Relaxed structures: GaAl2N3

In GaAl2N3, every Al atom was replaced by Sc, Y or In. Each began in the structure of GaAl2N3, and the atoms and the lattice relaxed within its symmetry.

GaSc2N3 (P3m1), relaxed in PBEsol:
{"group": "P3m1", "cell": {"a": 3.601, "c": 13.301}, "sites": [["Ga", "1a", 0, 0, 0.0229], ["Ga", "1a", 0, 0, 0.3553], ["N", "1a", 0, 0, 0.1899], ["N", "1a", 0, 0, 0.5218], ["N", "1a", 0, 0, 0.858], ["N", "1b", "1/3", "2/3", 0.0243], ["N", "1b", "1/3", "2/3", 0.3549], ["N", "1b", "1/3", "2/3", 0.69], ["Sc", "1a", 0, 0, 0.6895], ["Sc", "1b", "1/3", "2/3", 0.1893], ["Sc", "1b", "1/3", "2/3", 0.5188], ["Sc", "1b", "1/3", "2/3", 0.86]]}

GaY2N3 (P3m1), relaxed in PBEsol:
{"group": "P3m1", "cell": {"a": 3.659, "c": 16.201}, "sites": [["Ga", "1a", 0, 0, 0.0071], ["Ga", "1a", 0, 0, 0.3274], ["N", "1a", 0, 0, 0.2097], ["N", "1a", 0, 0, 0.536], ["N", "1a", 0, 0, 0.8893], ["N", "1b", "1/3", "2/3", 0.0326], ["N", "1b", "1/3", "2/3", 0.352], ["N", "1b", "1/3", "2/3", 0.7165], ["Y", "1a", 0, 0, 0.6767], ["Y", "1b", "1/3", "2/3", 0.1755], ["Y", "1b", "1/3", "2/3", 0.4941], ["Y", "1b", "1/3", "2/3", 0.8577]]}
